Relaxed structures: CdSO4

In CdSO4, every S atom was replaced by Se or Te. Each began in the structure of CdSO4, and the atoms and the lattice relaxed within its symmetry.

CdSeO4 (Pmn21), relaxed in PBEsol (VASP):
{"group": "Pmn2_1", "cell": {"a": 6.571, "b": 4.969, "c": 5.001}, "sites": [["Cd", "2a", 0, 0.099, 0.2741], ["O", "2a", 0, 0.3275, 0.6613], ["O", "2a", 0, 0.6894, 0.0601], ["O", "4b", 0.1983, 0.8093, 0.5847], ["Se", "2a", 0, 0.6524, 0.7307]]}

CdSeO4 (Pmn21), held on the lattice of CdSO4, relaxed in PBEsol (VASP):
{"group": "Pmn2_1", "cell": {"a": 6.543, "b": 4.726, "c": 4.759}, "sites": [["Cd", "2a", 0, 0.1158, 0.2528], ["O", "2a", 0, 0.2884, 0.6803], ["O", "2a", 0, 0.6764, 0.0788], ["O", "4b", 0.1982, 0.7873, 0.5749], ["Se", "2a", 0, 0.6336, 0.7338]]}
